Relaxed structures: AuAl2

In AuAl2, one Al atom in 16 was replaced by Si, Ga or Cd. All runs used one cell of 24 atoms, in which the atoms and the lattice relaxed.

Si substituting for Al in AuAl2 (Fm-3m), 1 in 16, relaxed in r2SCAN (VASP):
{"group": "F-43m", "cell": {"a": 11.989}, "sites": [["Al", "4b", 0, 0, 0.5], ["Al", "4c", 0.25, 0.25, 0.25], ["Al", "4d", 0.25, 0.25, 0.75], ["Al", "24f", 0, 0, 0.2513], ["Al", "24g", 0.0005, 0.25, 0.75], ["Au", "16e", 0.1241, 0.1241, 0.1241], ["Au", "16e", 0.1252, 0.1252, 0.6252], ["Si", "4a", 0, 0, 0]]}

Si substituting for Al in AuAl2 (Fm-3m), 1 in 16, relaxed in PBEsol (Quantum ESPRESSO):
{"group": "F-43m", "cell": {"a": 11.978}, "sites": [["Al", "4b", 0, 0, 0.5], ["Al", "4c", 0.25, 0.25, 0.25], ["Al", "4d", 0.25, 0.25, 0.75], ["Al", "24f", 0, 0, 0.2513], ["Al", "24g", 0.0004, 0.25, 0.75], ["Au", "16e", 0.1239, 0.1239, 0.1239], ["Au", "16e", 0.1252, 0.1252, 0.6252], ["Si", "4a", 0, 0, 0]]}

Si substituting for Al in AuAl2 (Fm-3m), 1 in 16, relaxed in TM (VASP):
{"group": "F-43m", "cell": {"a": 11.951}, "sites": [["Al", "4b", 0, 0, 0.5], ["Al", "4c", 0.25, 0.25, 0.25], ["Al", "4d", 0.25, 0.25, 0.75], ["Al", "24f", 0, 0, 0.2513], ["Al", "24g", 0.0003, 0.25, 0.75], ["Au", "16e", 0.1238, 0.1238, 0.1238], ["Au", "16e", 0.1252, 0.1252, 0.6252], ["Si", "4a", 0, 0, 0]]}

Ga substituting for Al in AuAl2 (Fm-3m), 1 in 16, relaxed in r2SCAN (VASP):
{"group": "F-43m", "cell": {"a": 12.017}, "sites": [["Al", "4b", 0, 0, 0.5], ["Al", "4c", 0.25, 0.25, 0.25], ["Al", "4d", 0.25, 0.25, 0.75], ["Al", "24f", 0, 0, 0.25], ["Al", "24g", 0.0004, 0.25, 0.75], ["Au", "16e", 0.1251, 0.1251, 0.6251], ["Au", "16e", 0.1261, 0.1261, 0.1261], ["Ga", "4a", 0, 0, 0]]}

Ga substituting for Al in AuAl2 (Fm-3m), 1 in 16, relaxed in PBEsol (Quantum ESPRESSO):
{"group": "F-43m", "cell": {"a": 12.006}, "sites": [["Al", "4b", 0, 0, 0.5], ["Al", "4c", 0.25, 0.25, 0.25], ["Al", "4d", 0.25, 0.25, 0.75], ["Al", "24f", 0, 0, 0.2499], ["Al", "24g", 0.0004, 0.25, 0.75], ["Au", "16e", 0.125, 0.125, 0.625], ["Au", "16e", 0.126, 0.126, 0.126], ["Ga", "4a", 0, 0, 0]]}

Ga substituting for Al in AuAl2 (Fm-3m), 1 in 16, relaxed in TM (VASP):
{"group": "F-43m", "cell": {"a": 11.979}, "sites": [["Al", "4b", 0, 0, 0.5], ["Al", "4c", 0.25, 0.25, 0.25], ["Al", "4d", 0.25, 0.25, 0.75], ["Al", "24f", 0, 0, 0.2499], ["Al", "24g", 0.0003, 0.25, 0.75], ["Au", "16e", 0.125, 0.125, 0.625], ["Au", "16e", 0.126, 0.126, 0.126], ["Ga", "4a", 0, 0, 0]]}

Cd substituting for Al in AuAl2 (Fm-3m), 1 in 16, relaxed in r2SCAN (VASP):
{"group": "F-43m", "cell": {"a": 12.081}, "sites": [["Al", "4b", 0, 0, 0.5], ["Al", "4c", 0.25, 0.25, 0.25], ["Al", "4d", 0.25, 0.25, 0.75], ["Al", "24f", 0, 0, 0.2511], ["Al", "24g", 0.0015, 0.25, 0.75], ["Au", "16e", 0.1251, 0.1251, 0.6251], ["Au", "16e", 0.1299, 0.1299, 0.1299], ["Cd", "4a", 0, 0, 0]]}

Cd substituting for Al in AuAl2 (Fm-3m), 1 in 16, relaxed in PBEsol (Quantum ESPRESSO):
{"group": "F-43m", "cell": {"a": 12.061}, "sites": [["Al", "4b", 0, 0, 0.5], ["Al", "4c", 0.25, 0.25, 0.25], ["Al", "4d", 0.25, 0.25, 0.75], ["Al", "24f", 0, 0, 0.2503], ["Al", "24g", 0.0014, 0.25, 0.75], ["Au", "16e", 0.1251, 0.1251, 0.6251], ["Au", "16e", 0.1297, 0.1297, 0.1297], ["Cd", "4a", 0, 0, 0]]}

Cd substituting for Al in AuAl2 (Fm-3m), 1 in 16, relaxed in TM (VASP):
{"group": "F-43m", "cell": {"a": 12.04}, "sites": [["Al", "4b", 0, 0, 0.5], ["Al", "4c", 0.25, 0.25, 0.25], ["Al", "4d", 0.25, 0.25, 0.75], ["Al", "24f", 0, 0, 0.2506], ["Al", "24g", 0.0016, 0.25, 0.75], ["Au", "16e", 0.1251, 0.1251, 0.6251], ["Au", "16e", 0.1298, 0.1298, 0.1298], ["Cd", "4a", 0, 0, 0]]}
